Crystal record: Y3SnAs4 (Pm-3m)

This crystal was built from SnAs (Fm-3m) by replacing 75% of the Sn by Y in an ordered pattern.

The geometry is from r2SCAN (VASP, 450 eV cutoff) under symmetry constraints. Single-point runs followed with the hybrid HSE06 (VASP). Values from PBEsol (VASP) and the machine-learned potential PET-OMAD-S follow a separate relaxation.

Computing times, on virtual CPUs of a shared AMD EPYC server
Method | k-points | One run
r2SCAN (VASP) | 7×7×7 | 3.4 min on 2 CPUs
PBEsol (VASP) | 7×7×7 | 2.1 min on 1 CPU
OFR2 (VASP) | 7×7×7 | 4.1 min on 1 CPU
HSE06 (VASP) | 6×6×6 | 16 min on 16 CPUs
PET-OMAD-S | n/a | under 1 s on 1 CPU
One run is the wall time to compute the 8-atom cell from scratch, at fixed geometry with those k-points, plus any analysis of its bands, orbitals and charges, which differs between methods. HSE06 (VASP) takes its exact exchange from every second k-point along each axis.

HSE06 tends to make a metal's bands too wide and its moments too large, so a GGA is often nearer to measurement. The density of states is a broadened average over interpolated bands, and can be 20% or more from the value at the Fermi level itself.

Property | Method and value
Formation energy (eV/atom) | r2SCAN gives −1.322, PBEsol gives −1.133
Volume per atom (Å³) | r2SCAN gives 24.81, PBEsol gives 23.98, PET-OMAD-S gives 24.02
Bulk modulus (GPa) | PBEsol gives 78, PET-OMAD-S gives 75
Density of states within 0.4 eV of E_F (states/eV per atom) | r2SCAN gives 0.21, HSE06 gives 0.13, PBEsol gives 0.27
Shear modulus (GPa) | PBEsol gives 42, PET-OMAD-S gives 36
Debye temperature from elasticity (K) | PBEsol gives 307, PET-OMAD-S gives 283

It has no band gap in r2SCAN. It has none in HSE06 either.

At 0 K, PBEsol finds a vibration that is very soft or unstable. Its r2SCAN energy of mixing from SnAs and YAs in the Fm-3m structure is +74 meV/atom.

The crystal is cubic (Pm-3m). Its primitive cell in POSCAR format:
Y3SnAs4
1.0
0 0 5.8333
5.8333 0 0
0 5.8333 0
As Y Sn
4 3 1
Direct
0.5 0.5 0.5
0.5 0 0
0 0.5 0
0 0 0.5
0 0 0
0 0.5 0.5
0.5 0 0.5
0.5 0.5 0